Computed properties of Hf2ZrTiS8 (Pm)

This crystal was built from HfS2 (R-3m) by replacing 50% of the Hf by Zr in an ordered pattern, then replacing 50% of the Zr by Ti in an ordered pattern.

How was it computed?
The geometry is from HSE06+D3 (VASP, 450 eV cutoff) under symmetry constraints. Values from r2SCAN+D3(BJ) (our DFT code) follow a separate relaxation.

Computing times, on virtual CPUs of a shared AMD EPYC server
Method | k-points | One run
HSE06+D3 (VASP) | 4×2×1 | not given
r2SCAN+D3(BJ) (our DFT code) | 7×4×2 | 78 s on 1 CPU
GLLB-SC (GPAW) | 7×4×2 | not given
mTASK (VASP) | 7×4×2 | not given
CAM-B3LYP (our DFT code) | 4×3×1 | 1.9 min on 1 CPU
One run is the wall time to compute the 12-atom cell from scratch, at fixed geometry with those k-points, plus any analysis of its bands, orbitals and charges, which differs between methods. Semilocal runs correct the energies, forces and stresses of HSE06+D3 (VASP) for a coarse k-mesh, and a single run's time leaves them out.

The formation energy's elemental references include the S8 molecule. HSE06+D3 (VASP): In tests on layered crystals, this functional mostly had a layer's own lattice within 1%, but put the layers 2 to 3% too far apart. The HSE06+D3 k-mesh is coarse, which can put its gap about 0.1 eV off.

Where are the atoms?
Monoclinic, Pm (No. 6), with a = 6.190 Å, b = 3.577 Å, c = 12.213 Å, β = 99.5°
S 1a (0.785, 0, 0.3684), 1b (0.291, 1/2, 0.3692), 1a (0.202, 0, 0.6360), 1b (0.726, 1/2, 0.6390), 1b (0.112, 1/2, 0.8665), 1a (0.634, 0, 0.8691), 1b (0.873, 1/2, 0.1258), 1a (0.378, 0, 0.1260)
Ti 1a (0.918, 0, 0.7532)
Hf 1b (0.418, 1/2, 0.7522), 1b (0.582, 1/2, 0.2471)
Zr 1a (0.082, 0, 0.2476)

What does the calculation predict?
Property | Method and value
Band gap (eV) | HSE06+D3 gives 1.40, r2SCAN+D3(BJ) gives 0.74
Formation energy (eV/atom) | r2SCAN+D3(BJ) gives −1.793
Volume per atom (Å³) | HSE06+D3 gives 22.23, r2SCAN+D3(BJ) gives 21.91

In HSE06+D3 the valence edge is mainly S p. CAM-B3LYP typically makes a semiconductor's gap 2.5 eV too wide. The hybrid CAM-B3LYP in our DFT code disagrees on the band gap, giving 3.95 eV. The machine-learned potential PET-OMAD-S+D3(BJ) disagrees on the volume per atom, giving 19.71 Å³.

What is known of its stability?
At 0 K, HSE06+D3 finds no imaginary vibration at the zone centre, though rVV10 in our DFT code finds it unstable, with imaginary vibration at the zone centre (down to 112i cm⁻¹).